Relaxed structures: MgTlCl3

In MgTlCl3, every Tl atom was replaced by Rb or In. Each began in the structure of MgTlCl3, and the atoms and the lattice relaxed within its symmetry.

MgTlCl3 (Pm-3m), relaxed in HSE06 (VASP):
{"group": "Pm-3m", "cell": {"a": 4.995}, "sites": [["Cl", "3c", 0, 0.5, 0.5], ["Mg", "1b", 0.5, 0.5, 0.5], ["Tl", "1a", 0, 0, 0]]}

MgTlCl3 (Pm-3m), relaxed in PBEsol (VASP):
{"group": "Pm-3m", "cell": {"a": 4.928}, "sites": [["Cl", "3c", 0, 0.5, 0.5], ["Mg", "1b", 0.5, 0.5, 0.5], ["Tl", "1a", 0, 0, 0]]}

MgTlCl3 (Pm-3m), relaxed in r2SCAN (VASP):
{"group": "Pm-3m", "cell": {"a": 4.964}, "sites": [["Cl", "3c", 0, 0.5, 0.5], ["Mg", "1b", 0.5, 0.5, 0.5], ["Tl", "1a", 0, 0, 0]]}

MgTlCl3 (Pm-3m), relaxed in AM05 (Quantum ESPRESSO):
{"group": "Pm-3m", "cell": {"a": 4.985}, "sites": [["Cl", "3c", 0, 0.5, 0.5], ["Mg", "1b", 0.5, 0.5, 0.5], ["Tl", "1a", 0, 0, 0]]}

MgTlCl3 (Pm-3m), relaxed in TPSS (VASP):
{"group": "Pm-3m", "cell": {"a": 4.995}, "sites": [["Cl", "3c", 0, 0.5, 0.5], ["Mg", "1b", 0.5, 0.5, 0.5], ["Tl", "1a", 0, 0, 0]]}

MgTlCl3 (Pm-3m), relaxed in vdW-DF-cx (SIESTA):
{"group": "Pm-3m", "cell": {"a": 4.984}, "sites": [["Cl", "3c", 0, 0.5, 0.5], ["Mg", "1b", 0.5, 0.5, 0.5], ["Tl", "1a", 0, 0, 0]]}

MgRbCl3 (Pm-3m), relaxed in HSE06 (VASP):
{"group": "Pm-3m", "cell": {"a": 5.022}, "sites": [["Cl", "3c", 0, 0.5, 0.5], ["Mg", "1b", 0.5, 0.5, 0.5], ["Rb", "1a", 0, 0, 0]]}

MgRbCl3 (Pm-3m), relaxed in PBEsol (VASP):
{"group": "Pm-3m", "cell": {"a": 4.97}, "sites": [["Cl", "3c", 0, 0.5, 0.5], ["Mg", "1b", 0.5, 0.5, 0.5], ["Rb", "1a", 0, 0, 0]]}

MgRbCl3 (Pm-3m), relaxed in r2SCAN (VASP):
{"group": "Pm-3m", "cell": {"a": 4.994}, "sites": [["Cl", "3c", 0, 0.5, 0.5], ["Mg", "1b", 0.5, 0.5, 0.5], ["Rb", "1a", 0, 0, 0]]}

MgRbCl3 (Pm-3m), relaxed in TPSS (VASP):
{"group": "Pm-3m", "cell": {"a": 5.044}, "sites": [["Cl", "3c", 0, 0.5, 0.5], ["Mg", "1b", 0.5, 0.5, 0.5], ["Rb", "1a", 0, 0, 0]]}

MgRbCl3 (Pm-3m), relaxed in vdW-DF-cx (SIESTA):
{"group": "Pm-3m", "cell": {"a": 5.023}, "sites": [["Cl", "3c", 0, 0.5, 0.5], ["Mg", "1b", 0.5, 0.5, 0.5], ["Rb", "1a", 0, 0, 0]]}

MgInCl3 (Pm-3m), relaxed in HSE06 (VASP):
{"group": "Pm-3m", "cell": {"a": 4.984}, "sites": [["Cl", "3c", 0, 0.5, 0.5], ["In", "1a", 0, 0, 0], ["Mg", "1b", 0.5, 0.5, 0.5]]}

MgInCl3 (Pm-3m), relaxed in PBEsol (VASP):
{"group": "Pm-3m", "cell": {"a": 4.92}, "sites": [["Cl", "3c", 0, 0.5, 0.5], ["In", "1a", 0, 0, 0], ["Mg", "1b", 0.5, 0.5, 0.5]]}

MgInCl3 (Pm-3m), relaxed in r2SCAN (VASP):
{"group": "Pm-3m", "cell": {"a": 4.961}, "sites": [["Cl", "3c", 0, 0.5, 0.5], ["In", "1a", 0, 0, 0], ["Mg", "1b", 0.5, 0.5, 0.5]]}

MgInCl3 (Pm-3m), relaxed in AM05 (Quantum ESPRESSO):
{"group": "Pm-3m", "cell": {"a": 4.975}, "sites": [["Cl", "3c", 0, 0.5, 0.5], ["In", "1a", 0, 0, 0], ["Mg", "1b", 0.5, 0.5, 0.5]]}

MgInCl3 (Pm-3m), relaxed in TPSS (VASP):
{"group": "Pm-3m", "cell": {"a": 4.978}, "sites": [["Cl", "3c", 0, 0.5, 0.5], ["In", "1a", 0, 0, 0], ["Mg", "1b", 0.5, 0.5, 0.5]]}

MgInCl3 (Pm-3m), relaxed in vdW-DF-cx (SIESTA):
{"group": "Pm-3m", "cell": {"a": 4.98}, "sites": [["Cl", "3c", 0, 0.5, 0.5], ["In", "1a", 0, 0, 0], ["Mg", "1b", 0.5, 0.5, 0.5]]}
